Relaxed structures: MgZn2O3

In MgZn2O3, every O atom was replaced by S, Se or Te. Each began in the structure of MgZn2O3, and the atoms and the lattice relaxed within its symmetry.

MgZn2S3 (Pmm2), relaxed in PBE:
{"group": "Pmm2", "cell": {"a": 3.906, "b": 11.734, "c": 5.531}, "sites": [["Mg", "2g", 0, 0.3303, 0.0013], ["S", "1b", 0, 0.5, 0.7433], ["S", "1c", 0.5, 0, 0.2426], ["S", "2g", 0, 0.1606, 0.7416], ["S", "2h", 0.5, 0.3318, 0.266], ["Zn", "1a", 0, 0, 0.9968], ["Zn", "1d", 0.5, 0.5, 0.5023], ["Zn", "2h", 0.5, 0.1623, 0.4986]]}

MgZn2Te3 (Pmm2), relaxed in PBE:
{"group": "Pmm2", "cell": {"a": 4.438, "b": 13.349, "c": 6.305}, "sites": [["Mg", "2g", 0, 0.33, 0.0011], ["Te", "1b", 0, 0.5, 0.7415], ["Te", "1c", 0.5, 0, 0.2414], ["Te", "2g", 0, 0.1596, 0.7406], ["Te", "2h", 0.5, 0.3314, 0.269], ["Zn", "1a", 0, 0, 0.9968], ["Zn", "1d", 0.5, 0.5, 0.5023], ["Zn", "2h", 0.5, 0.1612, 0.4984]]}
